Ca2In2O5 (C2/c)

Ca2In2O5 was built from Ba2In2O5 (Ima2) by replacing Ba by Ca, then relaxing it anew from a structure of space group C2/c.

Method
The DFT code relaxed the cell in PBEsol, with the DFT code's soft PAW datasets, plane waves to 420 eV, Gaussian smearing of 0.02 eV. That geometry also served for the hybrid HSE06. A copy was also relaxed with the machine-learned potential SevenNet-l3i5.

Computing times, on virtual CPUs of a shared Intel Xeon (Granite Rapids) server
Method | k-points | One run
PBEsol | 4×4×2 | 31 s on 1 CPU
r2SCAN | 4×4×2 | 42 s on 1 CPU
HSE06 | 2×2×1 | 97 s on 1 CPU
SevenNet-l3i5 | n/a | 1.3 s on 1 CPU
One run is the wall time to compute the 18-atom cell from scratch, at fixed geometry with those k-points, plus any analysis of its bands, orbitals and charges, which differs between methods.

A machine-learned potential finds that this structure, once disturbed, distorts and gains at least 66 meV per atom.

Structure
Monoclinic, C2/c (No. 15), with a = 9.862 Å, b = 5.902 Å, c = 9.612 Å, β = 119.2°
O 4e (0, 0.485, 1/4), 8f (0.254, 0.365, 0.163), 4a (0, 0, 0), 4d (1/4, 3/4, 0)
In 8f (0.249, 0.016, 0.132)
Ca 4e (0, 0.060, 1/4), 4b (0, 1/2, 0)

In has 5 O at 2.02 to 2.17 Å.

Properties
Band gap (eV): PBEsol gives 1.07, HSE06 gives 2.50
Formation energy (eV/atom): PBEsol gives −2.112, SevenNet-l3i5 gives −2.043
Volume per atom (Å³): PBEsol gives 13.56, SevenNet-l3i5 gives 14.19
Bulk modulus (GPa): PBEsol gives 114, SevenNet-l3i5 gives 101
Harmonic-mean electron mass (m_e): PBEsol gives 0.217
Harmonic-mean hole mass (m_e): PBEsol gives 0.68

In PBEsol the gap is direct; the valence edge is mainly O p; the conduction edge is mainly In s and O s.

Stability
At 0 K, PBEsol finds it unstable, with imaginary vibration at the zone centre (down to 178i cm⁻¹). In PBEsol another structure, of space group Ima2, lies 76 meV/atom lower.